Relaxed structures: GeSi2N4

In GeSi2N4, every Ge atom was replaced by Zr, Hf or Pb. Each began in the structure of GeSi2N4, and the atoms and the lattice relaxed within its symmetry.

PbSi2N4 (I-42d), held on the lattice of GeSi2N4, relaxed in PBE:
{"group": "I-42d", "cell": {"a": 6.587, "c": 6.683}, "sites": [["N", "16e", 0.0365, 0.7271, 0.853], ["Pb", "4a", 0, 0, 0], ["Si", "8d", 0.0821, 0.25, 0.625]]}
